Relaxed structures from a DFT study of GeO2 (P42/mnm)

They can include metastable forms, forms that only their symmetry keeps from distorting, and reference structures, such as a clean host or a free molecule. Many lattices were held, and may come from another functional.

The perfect crystal (GeO2), relaxed in r2SCAN with the lattice free:
{"group": "P4_2/mnm", "cell": {"a": 4.421, "c": 2.888}, "sites": [["Ge", "2a", 0, 0, 0], ["O", "4f", 0.1943, 0.8057, 0.5]]}

The perfect crystal (GeO2), relaxed in PBEsol with the lattice free:
{"group": "P4_2/mnm", "cell": {"a": 4.449, "c": 2.909}, "sites": [["Ge", "2a", 0, 0, 0], ["O", "4f", 0.194, 0.806, 0.5]]}
